LiCaFe2F7 (Imma)

The starting structure is that of NaCaMg2F7 (Imma), with Mg replaced by Fe, and Na replaced by Li.

VASP relaxed the atoms and the lattice in PBE+U, with PBE PAW potentials (Li_sv, F, Ca_pv, Fe_pv), a 520 eV cutoff, Gaussian smearing of 0.05 eV, U = 5.3 eV on Fe d and 4×4×4 k-points along the computed cell's own vectors. r2SCAN was run once at that geometry, with no U, from the same starting spins. The spins are collinear and spin–orbit coupling is left out, so no moment has an orbital part. An atom's moment is the part within a sphere round it, so the atoms' moments needn't add up to the cell's. In a test, such moments on V to Ni lay typically 0.2 to 0.4 μB from measured ordered moments. In a test, a search of spin orders like the one below ended with antiparallel spins for three in four known antiferromagnets, and with parallel ones for seven in eight ferromagnets.

Computing times, on virtual CPUs of a shared Intel Xeon server
Method | k-points | Work | Runs | Total CPU time
PBE+U (VASP) | 4×4×4 | 1 cell of 22 atoms, relaxed | 9 | 18 h
r2SCAN (VASP) | 4×4×4 | 1 cell of 22 atoms, fixed geometry | 1 | 4.9 h
A total includes any relaxation, mostly from another method's geometry, and further runs for band edges, spin states, other properties or references, whose cells and meshes can differ.

A machine-learned potential finds that the relaxed structure, once disturbed, distorts and gains about 9 meV per atom or more. The PBE+U formation energy is against the pure elements, each relaxed by the same method but with no U on Fe. It includes the fitted corrections of Wang et al. (2021) that the Materials Project uses: −0.462 eV for each F and −2.256 eV for each Fe. In a test on known compounds, such values lay typically 0.05 eV per atom from measured enthalpies, and over 0.18 in one case of ten. It doesn't show whether the crystal is stable against other compounds.

Property | Method and value
Net spin moment of the 22-atom cell | PBE+U gives 0.00 μB, r2SCAN gives 0.00 μB
Formation energy | PBE+U gives −3.103 eV/atom
Volume | PBE+U gives 12.99 Å³ per atom

In PBE+U the state given has antiparallel spins that cancel, and a gap at the computed k-points. Its spins started with sizes of 5 μB on Fe. The crystal was first relaxed from a start with parallel spins, and two other patterns of signs were then tried at that geometry. The lower lay 65 meV per atom of Fe below the first state, so it was relaxed in its turn and is the one given. The first had parallel spins, with a net moment of 16.00 μB for this cell. An order that wasn't tried may lie lower. The relaxation kept the symmetry of the atoms and their starting spins. Any distortions of under 0.02 Å were then averaged out.

The crystal is orthorhombic (Imma). Its 22-atom cell in POSCAR format:
LiCaFe2F7
1.0
-3.6729 3.7348 5.2086
3.6729 -3.7348 5.2086
3.6729 3.7348 -5.2085
Li F Ca Fe
2 14 2 4
Direct
0 0.5 0
0 0 0.5
0.8289 0.0789 0.75
0.3991 0.6491 0.75
0.839 0.6532 0.7409
0.4122 0.0981 0.7591
0.839 0.0981 0.1858
0.4122 0.6532 0.3142
0.1711 0.9211 0.25
0.6009 0.3509 0.25
0.161 0.3468 0.2591
0.5878 0.9019 0.2409
0.161 0.9019 0.8142
0.5878 0.3468 0.6858
0.8839 0.6339 0.25
0.1161 0.3661 0.75
0 0.5 0.5
0.5 0.5 0
0.5 0 0
0.5 0.5 0.5
0.5 0 0.5
0 0 0

Spin moments in μB, in the same order of atoms:
PBE+U: 0.00 0.00 0.00 0.00 −0.04 0.04 0.00 0.00 0.00 0.00 −0.04 0.04 0.00 0.00 0.00 0.00 0.00 0.00 3.78 −3.78 3.78 −3.78
r2SCAN: 0.00 0.00 0.00 0.00 −0.06 0.06 0.01 −0.01 0.00 0.00 −0.06 0.06 0.01 −0.01 0.00 0.00 0.00 0.00 3.71 −3.71 3.70 −3.70